Relaxed structures: HfZrN2O

In HfZrN2O, every Zr atom was replaced by Ti or Ge. Each began in the structure of HfZrN2O, and the atoms and the lattice relaxed within its symmetry.

HfZrN2O (I4mm), relaxed in optB88-vdW+U (VASP):
{"group": "I4mm", "cell": {"a": 4.007, "c": 11.005}, "sites": [["Hf", "2a", 0, 0, 0.0049], ["N", "4b", 0, 0.5, 0.0747], ["O", "2a", 0, 0, 0.8277], ["Zr", "2a", 0, 0, 0.6486]]}

HfZrN2O (I4mm), relaxed in SCAN+rVV10 (VASP):
{"group": "I4mm", "cell": {"a": 3.979, "c": 10.913}, "sites": [["Hf", "2a", 0, 0, 0.0049], ["N", "4b", 0, 0.5, 0.0742], ["O", "2a", 0, 0, 0.8286], ["Zr", "2a", 0, 0, 0.6487]]}

HfZrN2O (I4mm), relaxed in WC (SIESTA):
{"group": "I4mm", "cell": {"a": 3.984, "c": 10.965}, "sites": [["Hf", "2a", 0, 0, 0.0046], ["N", "4b", 0, 0.5, 0.0747], ["O", "2a", 0, 0, 0.8278], ["Zr", "2a", 0, 0, 0.6489]]}

HfTiN2O (I4mm), relaxed in optB88-vdW+U (VASP):
{"group": "I4mm", "cell": {"a": 3.915, "c": 10.53}, "sites": [["Hf", "2a", 0, 0, 0.005], ["N", "4b", 0, 0.5, 0.081], ["O", "2a", 0, 0, 0.8188], ["Ti", "2a", 0, 0, 0.6446]]}

HfTiN2O (I4mm), relaxed in WC (SIESTA):
{"group": "I4mm", "cell": {"a": 3.872, "c": 10.405}, "sites": [["Hf", "2a", 0, 0, 0.0049], ["N", "4b", 0, 0.5, 0.0821], ["O", "2a", 0, 0, 0.8165], ["Ti", "2a", 0, 0, 0.6449]]}

HfGeN2O (I4mm), unstable to distortion according to a learned potential, relaxed in optB88-vdW+U (VASP):
{"group": "I4mm", "cell": {"a": 3.843, "c": 10.525}, "sites": [["Ge", "2a", 0, 0, 0.6385], ["Hf", "2a", 0, 0, 0.9908], ["N", "4b", 0, 0.5, 0.0754], ["O", "2a", 0, 0, 0.8062]]}

HfGeN2O (I4mm), unstable to distortion according to a learned potential, relaxed in SCAN+rVV10 (VASP):
{"group": "I4mm", "cell": {"a": 3.801, "c": 10.373}, "sites": [["Ge", "2a", 0, 0, 0.6377], ["Hf", "2a", 0, 0, 0.991], ["N", "4b", 0, 0.5, 0.0759], ["O", "2a", 0, 0, 0.8058]]}

HfGeN2O (I4mm), unstable to distortion according to a learned potential, relaxed in WC (SIESTA):
{"group": "I4mm", "cell": {"a": 3.847, "c": 10.541}, "sites": [["Ge", "2a", 0, 0, 0.6393], ["Hf", "2a", 0, 0, 0.9906], ["N", "4b", 0, 0.5, 0.0744], ["O", "2a", 0, 0, 0.8077]]}

HfGeN2O (I4mm), held on the lattice of HfZrN2O, relaxed in optB88-vdW+U (VASP):
{"group": "I4mm", "cell": {"a": 4.007, "c": 11.003}, "sites": [["Ge", "2a", 0, 0, 0.6509], ["Hf", "2a", 0, 0, 0.0002], ["N", "4b", 0, 0.5, 0.0807], ["O", "2a", 0, 0, 0.8179]]}

HfGeN2O (I4mm), held on the lattice of HfZrN2O, relaxed in SCAN+rVV10 (VASP):
{"group": "I4mm", "cell": {"a": 3.979, "c": 10.912}, "sites": [["Ge", "2a", 0, 0, 0.6421], ["Hf", "2a", 0, 0, 0.9914], ["N", "4b", 0, 0.5, 0.0721], ["O", "2a", 0, 0, 0.8086]]}

HfGeN2O (I4mm), held on the lattice of HfZrN2O, relaxed in WC (SIESTA):
{"group": "I4mm", "cell": {"a": 3.984, "c": 10.964}, "sites": [["Ge", "2a", 0, 0, 0.6424], ["Hf", "2a", 0, 0, 0.9908], ["N", "4b", 0, 0.5, 0.0714], ["O", "2a", 0, 0, 0.8104]]}
